Relaxed structures: NbOCl3

The amount of N in NbOCl3 was varied, by putting it in place of one O atom in cells of 40 and 20 atoms. In each cell the atoms and the lattice relaxed.

NbOCl3 (P-421m), relaxed in r2SCAN+D3(BJ) (VASP):
{"group": "P-42_1m", "cell": {"a": 10.862, "c": 3.88}, "sites": [["Cl", "4e", 0.1056, 0.3944, 0.2383], ["Cl", "8f", 0.1066, 0.8353, 0.2463], ["Nb", "4e", 0.1274, 0.6274, 0.2957], ["O", "4e", 0.1154, 0.6154, 0.7527]]}

NbOCl3 (P-421m), relaxed in rev-vdW-DF2 (VASP):
{"group": "P-42_1m", "cell": {"a": 10.856, "c": 3.877}, "sites": [["Cl", "4e", 0.1062, 0.3938, 0.2405], ["Cl", "8f", 0.1069, 0.8366, 0.2474], ["Nb", "4e", 0.1276, 0.6276, 0.2918], ["O", "4e", 0.1155, 0.6155, 0.7551]]}

N substituting for O in NbOCl3 (P-421m), 12.5% N, spin-polarized, relaxed in r2SCAN+D3(BJ) (VASP):
40
Lattice="-0.0025 -0.0025 7.7479 10.8682 0.0299 -0.0036 0.0299 10.8682 -0.0036" pbc="T T T"
Cl 9.715 1.815 0.947
Cl 7.234 4.296 0.947
O 4.19 1.276 0.958
Cl 1.156 4.266 0.957
Cl 3.683 6.647 0.98
Cl 9.715 6.605 0.954
Nb 1.414 6.833 1.018
Cl 1.228 9.102 0.98
O 6.725 9.639 0.954
Nb 9.496 4.077 1.144
Nb 4.06 1.41 2.732
Nb 6.859 9.509 2.729
Cl 1.803 1.172 2.925
Cl 6.592 1.173 2.948
Cl 4.28 3.669 2.916
O 9.61 4.191 2.922
N 1.182 6.601 2.903
Cl 6.621 7.252 2.921
Cl 4.327 9.746 2.949
Cl 9.118 9.729 2.913
O 4.194 1.281 4.832
Cl 9.708 1.805 4.841
Cl 1.149 4.261 4.787
Cl 7.225 4.289 4.841
Cl 3.654 6.62 4.816
Cl 9.71 6.598 4.784
Cl 1.201 9.073 4.816
O 6.73 9.643 4.829
Nb 9.486 4.066 5.019
Nb 1.393 6.812 4.96
Nb 4.058 1.408 6.606
Nb 6.858 9.507 6.603
Cl 1.8 1.169 6.788
Cl 6.589 1.17 6.828
Cl 4.274 3.668 6.799
O 9.629 4.209 6.792
O 1.189 6.608 6.783
Cl 6.618 7.249 6.784
Cl 4.324 9.743 6.815
Cl 9.117 9.723 6.795

N substituting for O in NbOCl3 (P-421m), 12.5% N, spin-polarized, relaxed in rev-vdW-DF2 (VASP):
40
Lattice="-0.0021 -0.0021 7.7237 10.8686 0.0172 -0.003 0.0172 10.8686 -0.003" pbc="T T T"
O 4.193 1.267 0.948
Cl 9.703 1.789 0.948
Cl 7.215 4.277 0.948
O 6.71 9.636 0.945
Cl 1.16 4.254 0.963
Cl 3.678 6.62 0.975
Cl 9.697 6.603 0.96
Nb 1.398 6.824 1.011
Cl 1.195 9.103 0.975
Nb 9.486 4.06 1.116
Nb 4.056 1.402 2.748
Nb 6.845 9.499 2.745
Cl 1.787 1.172 2.907
Cl 6.596 1.17 2.935
Cl 4.275 3.671 2.91
O 9.613 4.187 2.918
N 1.179 6.605 2.903
Cl 6.615 7.23 2.904
Cl 4.304 9.729 2.928
Cl 9.114 9.718 2.907
O 4.19 1.265 4.81
Cl 9.707 1.794 4.831
Cl 1.162 4.26 4.778
Cl 7.22 4.282 4.831
Cl 3.682 6.623 4.814
Cl 9.703 6.605 4.775
Cl 1.198 9.107 4.814
O 6.708 9.633 4.807
Nb 1.41 6.835 4.909
Nb 9.493 4.067 4.981
Nb 4.053 1.401 6.61
Nb 6.844 9.496 6.607
Cl 1.784 1.17 6.771
Cl 6.594 1.168 6.794
Cl 4.268 3.671 6.77
O 9.635 4.209 6.781
O 1.179 6.604 6.752
Cl 6.613 7.227 6.768
Cl 4.301 9.727 6.791
Cl 9.114 9.711 6.767

N substituting for O in NbOCl3 (P-421m), 25% N, spin-polarized, relaxed in r2SCAN+D3(BJ) (VASP):
20
Lattice="-0.0031 -0.0031 3.8638 10.8895 0.0134 -0.0087 0.0134 10.8895 -0.0087" pbc="T T T"
Cl 1.165 4.258 0.947
Cl 9.71 6.617 0.938
O 6.716 9.655 0.945
O 4.203 1.264 0.954
Cl 9.728 1.815 0.957
Cl 7.253 4.29 0.957
Cl 3.679 6.618 0.959
Nb 1.413 6.851 0.957
Cl 1.18 9.117 0.959
Nb 9.517 4.079 1.138
Nb 4.067 1.399 2.731
Nb 6.85 9.518 2.722
Cl 1.808 1.168 2.911
Cl 6.6 1.162 2.942
Cl 4.288 3.658 2.912
O 9.651 4.213 2.915
N 1.126 6.564 2.888
Cl 6.62 7.259 2.902
Cl 9.11 9.74 2.903
Cl 4.315 9.753 2.928

N substituting for O in NbOCl3 (P-421m), 25% N, spin-polarized, relaxed in rev-vdW-DF2 (VASP):
20
Lattice="-0.0022 -0.0022 3.8556 10.889 0.0158 -0.006 0.0158 10.889 -0.006" pbc="T T T"
O 4.206 1.265 0.947
Cl 1.172 4.25 0.948
Cl 9.703 6.624 0.942
O 6.717 9.659 0.941
Cl 9.724 1.804 0.96
Cl 7.24 4.288 0.96
Cl 3.694 6.622 0.961
Nb 1.416 6.853 0.959
Cl 1.186 9.131 0.961
Nb 9.514 4.077 1.112
Nb 4.066 1.403 2.75
Nb 6.855 9.519 2.744
Cl 1.797 1.176 2.903
Cl 6.608 1.172 2.929
Cl 4.285 3.673 2.904
O 9.653 4.216 2.916
N 1.124 6.561 2.886
Cl 6.628 7.249 2.897
Cl 4.312 9.748 2.918
Cl 9.125 9.737 2.898
